Crystal record: LaBiFe2O6 (Pmn21)

This crystal was derived from BiInO3 (Pnma) by replacing 50% of the Bi by La in an ordered pattern, then replacing In by Fe.

Structure relaxed by r2SCAN in the program VASP. Also run on that structure: the hybrid HSE06 (VASP).

Computing times, on virtual CPUs of a shared Intel Xeon server
Method | k-points | One run
r2SCAN (VASP) | 5×4×6 | 8.3 min on 16 CPUs
HSE06 (VASP) | 3×2×3 | 44 min on 16 CPUs
One run is the wall time to compute the 20-atom cell from scratch, at fixed geometry with those k-points, plus any analysis of its bands, orbitals and charges, which differs between methods.

Spin-orbit coupling is left out of the properties listed below, though the crystal holds Bi. Bulk LaBiFe2O6 was computed with parallel spins. At its relaxed geometry under PBEsol, the lower of two antiparallel starts ends about 80 meV per magnetic atom higher, and no other order was tried. That test may not hold for r2SCAN, which finds much larger moments.

The crystal is orthorhombic (Pmn21). Its primitive cell in POSCAR format:
LaBiFe2O6
1.0
0 0 5.646
-7.8604 0 0
0 -5.4953 0
O Fe La Bi
12 4 2 2
Direct
0.4732 0.25 0.5967
0.5204 0.75 0.4209
0.0268 0.75 0.0967
0.9796 0.25 0.9209
0.2002 0.5483 0.6985
0.7956 0.4601 0.2968
0.2998 0.4517 0.1985
0.7044 0.5399 0.7968
0.7044 0.9601 0.7968
0.2998 0.0483 0.1985
0.7956 0.0399 0.2968
0.2002 0.9517 0.6985
0.999 0.0009 0.9986
0.501 0.9991 0.4986
0.501 0.5009 0.4986
0.999 0.4991 0.9986
0.0433 0.25 0.4886
0.4567 0.75 0.9886
0.9523 0.75 0.5059
0.5477 0.25 0.0059

At 0 K, the machine-learned potential MACE-MPA-0 finds a vibration that is very soft or unstable.

Band gap (eV): r2SCAN gives 0.06, HSE06 gives 2.01
Formation energy (eV/atom): r2SCAN gives −2.100
Spin moment per atom (μB): r2SCAN gives 1.00, HSE06 gives 1.00
Volume per atom (Å³): r2SCAN gives 12.19

The r2SCAN gap is so narrow that the bands may be crossed or inverted. PBEsol in the program VASP disagrees on the spin moment per atom, giving 0.59 μB.

The measured band gap is 2.17 eV at 295 K (Cuervo Farfán et al., 2016; on samples of about this composition whose sites are disordered), while HSE06 gives 2.01 eV.